Crystal record: Au5Cu4Bi (P3m1)

This crystal was derived from Au5In4Bi (P3m1; itself made from Au3In2 by substitution) by replacing In by Cu.

Structure relaxed by r2SCAN in our DFT code. Relaxed separately: PBEsol (VASP), the machine-learned potential PET-OMAD-S and BEEF-vdW (VASP).

Computing times, on virtual CPUs of a shared AMD EPYC server
Method | k-points | One run
r2SCAN (our DFT code) | 8×8×2 | 54 s on 1 CPU
PBEsol (VASP) | 8×8×2 | not given
BEEF-vdW (VASP) | 8×8×2 | not given
r2SCAN+SOC (our DFT code) | 8×8×2 | 61 s on 2 CPUs
HSE06 (our DFT code) | 8×8×2 | 61 s on 6 CPUs
PET-OMAD-S | n/a | under 1 s on 1 CPU
One run is the wall time to compute the 10-atom cell from scratch, at fixed geometry with those k-points, plus any analysis of its bands, orbitals and charges, which differs between methods.

An atom moved by 1.6 Å as the cell relaxed, so its bonds may not be those that it was built with. BEEF-vdW is a GGA with nonlocal correlation for dispersion forces, fitted with surface chemistry in mind. The density of states is a broadened average over interpolated bands, and can be 20% or more from the value at the Fermi level itself.

The crystal is trigonal (P3m1). Its primitive cell in fractional coordinates:
a, b, c = 4.291, 4.291, 10.858 Å; α, β, γ = 90°, 90°, 120°
Cu 0.6667 0.3333 0.0811
Cu 0.3333 0.6667 0.414
Cu 0.6667 0.3333 0.5686
Cu 0.3333 0.6667 0.9368
Au 0.6667 0.3333 0.3219
Au 0.3333 0.6667 0.1757
Au 0 0 0.0072
Au 0.6667 0.3333 0.838
Au 0 0 0.4753
Bi 0.3333 0.6667 0.6815

Property | Method and value
Formation energy (eV/atom) | r2SCAN gives 0.051, PBEsol gives 0.057, PET-OMAD-S gives 0.062, BEEF-vdW gives 0.050
Volume per atom (Å³) | r2SCAN gives 17.31, PBEsol gives 16.90, PET-OMAD-S gives 16.83, BEEF-vdW gives 18.55
Density of states at E_F (states/eV per atom) | r2SCAN gives 0.32, PBEsol gives 0.34, BEEF-vdW gives 0.35

It has no band gap in r2SCAN. It has none in HSE06 either.

At 0 K, PET-OMAD-S finds almost no stiffness against one strain. In r2SCAN it is unstable against its elements.